Relaxed structures: Au3Zn

In Au3Zn, every Zn atom was replaced by Li or In. Each began in the structure of Au3Zn, and the atoms and the lattice relaxed within its symmetry.

Au3Zn (P4/mmm), relaxed in PBEsol (our DFT code):
{"group": "P4/mmm", "cell": {"a": 3.001, "c": 7.168}, "sites": [["Au", "1a", 0, 0, 0], ["Au", "2h", 0.5, 0.5, 0.2724], ["Zn", "1b", 0, 0, 0.5]]}

Au3Zn (P4/mmm), relaxed in vdW-DF-cx (VASP):
{"group": "P4/mmm", "cell": {"a": 3.013, "c": 7.178}, "sites": [["Au", "1a", 0, 0, 0], ["Au", "2h", 0.5, 0.5, 0.272], ["Zn", "1b", 0, 0, 0.5]]}

Au3Zn (P4/mmm), relaxed in BEEF-vdW (VASP):
{"group": "P4/mmm", "cell": {"a": 3.12, "c": 7.244}, "sites": [["Au", "1a", 0, 0, 0], ["Au", "2h", 0.5, 0.5, 0.2739], ["Zn", "1b", 0, 0, 0.5]]}

Au3Zn (P4/mmm), relaxed in r2SCAN+SOC (our DFT code):
{"group": "P4/mmm", "cell": {"a": 3.009, "c": 7.256}, "sites": [["Au", "1a", 0, 0, 0], ["Au", "2h", 0.5, 0.5, 0.273], ["Zn", "1b", 0, 0, 0.5]]}

Au3Zn (P4/mmm), relaxed in HISS (our DFT code):
{"group": "P4/mmm", "cell": {"a": 3.026, "c": 7.245}, "sites": [["Au", "1a", 0, 0, 0], ["Au", "2h", 0.5, 0.5, 0.2713], ["Zn", "1b", 0, 0, 0.5]]}

Au3Zn (P4/mmm), relaxed in HSE06 (our DFT code):
{"group": "P4/mmm", "cell": {"a": 3.031, "c": 7.267}, "sites": [["Au", "1a", 0, 0, 0], ["Au", "2h", 0.5, 0.5, 0.2708], ["Zn", "1b", 0, 0, 0.5]]}

Au3Zn (P4/mmm), relaxed in LDA (SIESTA):
{"group": "P4/mmm", "cell": {"a": 2.961, "c": 7.092}, "sites": [["Au", "1a", 0, 0, 0], ["Au", "2h", 0.5, 0.5, 0.2745], ["Zn", "1b", 0, 0, 0.5]]}

Au3Li (P4/mmm), relaxed in r2SCAN (our DFT code):
{"group": "P4/mmm", "cell": {"a": 2.813, "c": 8.292}, "sites": [["Au", "1a", 0, 0, 0], ["Au", "2h", 0.5, 0.5, 0.2708], ["Li", "1b", 0, 0, 0.5]]}

Au3Li (P4/mmm), relaxed in PBEsol (our DFT code):
{"group": "P4/mmm", "cell": {"a": 2.813, "c": 8.025}, "sites": [["Au", "1a", 0, 0, 0], ["Au", "2h", 0.5, 0.5, 0.2692], ["Li", "1b", 0, 0, 0.5]]}

Au3Li (P4/mmm), relaxed in vdW-DF-cx (VASP):
{"group": "P4/mmm", "cell": {"a": 2.826, "c": 8.067}, "sites": [["Au", "1a", 0, 0, 0], ["Au", "2h", 0.5, 0.5, 0.2684], ["Li", "1b", 0, 0, 0.5]]}

Au3Li (P4/mmm), relaxed in BEEF-vdW (VASP):
{"group": "P4/mmm", "cell": {"a": 2.916, "c": 8.102}, "sites": [["Au", "1a", 0, 0, 0], ["Au", "2h", 0.5, 0.5, 0.2753], ["Li", "1b", 0, 0, 0.5]]}

Au3Li (P4/mmm), relaxed in r2SCAN+SOC (our DFT code):
{"group": "P4/mmm", "cell": {"a": 2.8, "c": 8.295}, "sites": [["Au", "1a", 0, 0, 0], ["Au", "2h", 0.5, 0.5, 0.2697], ["Li", "1b", 0, 0, 0.5]]}

Au3Li (P4/mmm), relaxed in HISS (our DFT code):
{"group": "P4/mmm", "cell": {"a": 2.854, "c": 8.071}, "sites": [["Au", "1a", 0, 0, 0], ["Au", "2h", 0.5, 0.5, 0.2677], ["Li", "1b", 0, 0, 0.5]]}

Au3Li (P4/mmm), relaxed in HSE06 (our DFT code):
{"group": "P4/mmm", "cell": {"a": 2.856, "c": 8.043}, "sites": [["Au", "1a", 0, 0, 0], ["Au", "2h", 0.5, 0.5, 0.2694], ["Li", "1b", 0, 0, 0.5]]}

Au3In (P4/mmm), relaxed in r2SCAN (our DFT code):
{"group": "P4/mmm", "cell": {"a": 3.665, "c": 5.643}, "sites": [["Au", "1a", 0, 0, 0], ["Au", "2h", 0.5, 0.5, 0.2484], ["In", "1b", 0, 0, 0.5]]}

Au3In (P4/mmm), relaxed in PBEsol (our DFT code):
{"group": "P4/mmm", "cell": {"a": 3.611, "c": 5.632}, "sites": [["Au", "1a", 0, 0, 0], ["Au", "2h", 0.5, 0.5, 0.2474], ["In", "1b", 0, 0, 0.5]]}

Au3In (P4/mmm), relaxed in vdW-DF-cx (VASP):
{"group": "P4/mmm", "cell": {"a": 3.618, "c": 5.656}, "sites": [["Au", "1a", 0, 0, 0], ["Au", "2h", 0.5, 0.5, 0.2475], ["In", "1b", 0, 0, 0.5]]}

Au3In (P4/mmm), relaxed in BEEF-vdW (VASP):
{"group": "P4/mmm", "cell": {"a": 3.74, "c": 5.793}, "sites": [["Au", "1a", 0, 0, 0], ["Au", "2h", 0.5, 0.5, 0.2477], ["In", "1b", 0, 0, 0.5]]}

Au3In (P4/mmm), relaxed in r2SCAN+SOC (our DFT code):
{"group": "P4/mmm", "cell": {"a": 3.652, "c": 5.625}, "sites": [["Au", "1a", 0, 0, 0], ["Au", "2h", 0.5, 0.5, 0.2481], ["In", "1b", 0, 0, 0.5]]}

Au3In (P4/mmm), relaxed in HSE06 (our DFT code):
{"group": "P4/mmm", "cell": {"a": 3.631, "c": 5.729}, "sites": [["Au", "1a", 0, 0, 0], ["Au", "2h", 0.5, 0.5, 0.2479], ["In", "1b", 0, 0, 0.5]]}

Au3In (P4/mmm), relaxed in LDA (SIESTA):
{"group": "P4/mmm", "cell": {"a": 3.548, "c": 5.652}, "sites": [["Au", "1a", 0, 0, 0], ["Au", "2h", 0.5, 0.5, 0.247], ["In", "1b", 0, 0, 0.5]]}

Au3Li (P4/mmm), held on the lattice of Au3Zn, relaxed in r2SCAN (our DFT code):
{"group": "P4/mmm", "cell": {"a": 3.03, "c": 7.217}, "sites": [["Au", "1a", 0, 0, 0], ["Au", "2h", 0.5, 0.5, 0.2771], ["Li", "1b", 0, 0, 0.5]]}

Au3Li (P4/mmm), held on the lattice of Au3Zn, relaxed in PBEsol (our DFT code):
{"group": "P4/mmm", "cell": {"a": 2.998, "c": 7.181}, "sites": [["Au", "1a", 0, 0, 0], ["Au", "2h", 0.5, 0.5, 0.2751], ["Li", "1b", 0, 0, 0.5]]}

Au3Li (P4/mmm), held on the lattice of Au3Zn, relaxed in vdW-DF-cx (VASP):
{"group": "P4/mmm", "cell": {"a": 3.013, "c": 7.18}, "sites": [["Au", "1a", 0, 0, 0], ["Au", "2h", 0.5, 0.5, 0.2745], ["Li", "1b", 0, 0, 0.5]]}

Au3Li (P4/mmm), held on the lattice of Au3Zn, relaxed in BEEF-vdW (VASP):
{"group": "P4/mmm", "cell": {"a": 3.12, "c": 7.246}, "sites": [["Au", "1a", 0, 0, 0], ["Au", "2h", 0.5, 0.5, 0.2809], ["Li", "1b", 0, 0, 0.5]]}

Au3Li (P4/mmm), held on the lattice of Au3Zn, relaxed in r2SCAN+SOC (our DFT code):
{"group": "P4/mmm", "cell": {"a": 3.008, "c": 7.258}, "sites": [["Au", "1a", 0, 0, 0], ["Au", "2h", 0.5, 0.5, 0.2752], ["Li", "1b", 0, 0, 0.5]]}

Au3Li (P4/mmm), held on the lattice of Au3Zn, relaxed in HSE06 (our DFT code):
{"group": "P4/mmm", "cell": {"a": 3.031, "c": 7.267}, "sites": [["Au", "1a", 0, 0, 0], ["Au", "2h", 0.5, 0.5, 0.2762], ["Li", "1b", 0, 0, 0.5]]}

Au3Li (P4/mmm), held on the lattice of Au3Zn, relaxed in LDA (SIESTA):
{"group": "P4/mmm", "cell": {"a": 2.961, "c": 7.095}, "sites": [["Au", "1a", 0, 0, 0], ["Au", "2h", 0.5, 0.5, 0.2797], ["Li", "1b", 0, 0, 0.5]]}
